Computed properties of TiNbN2 (Imma)

This crystal was built from TiNbN2 (P4/mmm; itself made from TiN by substitution) by rearranging the Ti and Nb atoms into a pattern of space group Imma.

The geometry is from PBE (420 eV cutoff) under symmetry constraints. Values from the machine-learned potential MACE-MPA-0 follow a separate relaxation.

Computing times, on virtual CPUs of a shared Intel Xeon (Granite Rapids) server
Method | k-points | One run
PBE | 7×7×7 | 2.1 min on 1 CPU
MACE-MPA-0 | n/a | under 1 s on 1 CPU
One run is the wall time to compute the 16-atom cell from scratch, at fixed geometry with those k-points, plus any analysis of its bands, orbitals and charges, which differs between methods.

A machine-learned potential finds that this structure, once disturbed, distorts and gains at least 8 meV per atom. The density of states is a broadened average over interpolated bands, and can be 20% or more from the value at the Fermi level itself. PBE: This metal's shear constants change too much with the k-mesh or smearing to give. The k-mesh alone can make changes of about 3% in the density of states, so its trend here is hardly resolved.

The crystal is orthorhombic (Imma). Its primitive cell in fractional coordinates:
a, b, c = 6.138, 6.15, 6.138 Å; α, β, γ = 120.07°, 90.04°, 120.07°
N 0.2548 0 0.2452
N 0.25 0.5105 0.75
N 0.7452 0 0.7548
N 0.75 0.4895 0.25
N 0.25 0.9909 0.75
N 0.2452 0.5 0.2548
N 0.75 0.0091 0.25
N 0.7548 0.5 0.7452
Ti 0 0 0
Ti 0 0.5 0.5
Ti 0.5 0 0.5
Ti 0.5 0 0
Nb 0.5 0.5 0
Nb 0.5 0.5 0.5
Nb 0 0 0.5
Nb 0 0.5 0

Property | Method and value
Formation energy (eV/atom) | PBE gives −1.344, MACE-MPA-0 gives −1.368
Volume per atom (Å³) | PBE gives 10.22, MACE-MPA-0 gives 10.23
Bulk modulus (GPa) | PBE gives 293, MACE-MPA-0 gives 283
Density of states within 0.4 eV of E_F (states/eV per atom) | PBE gives 0.45

It has no band gap in PBE, and the states at the Fermi level are mainly Ti d and Nb d.

A sample of this composition has been made, with a cell that fits Fm-3m (Bower et al., 2020).

At 0 K, PBE finds it unstable, with imaginary vibration at the zone centre (down to 84i cm⁻¹). In PBE another ordering, of space group R-3m, lies 8 meV/atom lower.